Monoclinic InGa3Al4P6As2 from first principles

This crystal was derived from Ga2Al2P3As (Amm2; itself made from GaP by substitution) by replacing 25% of the Ga by In in an ordered pattern.

Method
PBE: plane-wave DFT (VASP), gave the structure
HSE06: hybrid DFT (VASP), at the PBE geometry
PET-OMAD-S: machine-learned potential, relaxed for itself

Computing times, on virtual CPUs of a shared server
Method | k-points | One run
PBE (VASP) | 4×4×4 | 3.9 min on 2 CPUs
mBJ (VASP) | 4×4×4 | 4.6 min on 4 CPUs
HSE06 (VASP) | 2×2×2 | 5.3 min on 4 CPUs
PET-OMAD-S | n/a | under 1 s on 1 CPU
One run is the wall time to compute the 16-atom cell from scratch, at fixed geometry with those k-points, plus any analysis of its bands, orbitals and charges, which differs between methods.

The formation energy's elemental references include orthorhombic P.

Structure
data_InGa3Al4P6As2
_symmetry_space_group_name_H-M 'Cm'
_symmetry_Int_Tables_number 8
_cell_length_a 13.744
_cell_length_b 7.955
_cell_length_c 7.95
_cell_angle_alpha 90
_cell_angle_beta 125.28
_cell_angle_gamma 90
loop_
_atom_site_label
_atom_site_fract_x
_atom_site_fract_y
_atom_site_fract_z
Al1 0.2447 0.2499 0.9943
Al2 0.2507 0.2502 0.5007
P1 0.8691 0 0.6089
P2 0.3745 0 0.6248
P3 0.1256 0.25 0.6252
P4 0.1311 0.2605 0.1319
In1 0.0024 0 0.9977
Ga1 0.5024 0 0.9977
Ga2 0.0022 0 0.5068
Ga3 0.502 0 0.5068
As1 0.3741 0 0.124
As2 0.8691 0 0.129

Properties
Property | Method and value
Band gap (eV) | PBE gives 1.26, HSE06 gives 2.08
Formation energy (eV/atom) | PBE gives −0.457, PET-OMAD-S gives −0.417
Volume per atom (Å³) | PBE gives 22.17, PET-OMAD-S gives 21.52
Bulk modulus (GPa) | PET-OMAD-S gives 75

In PBE the gap is direct in this ordered cell; the valence edge is mainly P p and As p; the conduction edge is mainly Ga s and P s.

Stability
At 0 K, PET-OMAD-S finds no imaginary vibration at the zone centre. Its PBE energy of mixing from Ga2Al2P3As and In2Al2P3As in the Amm2 structure is +8 meV/atom.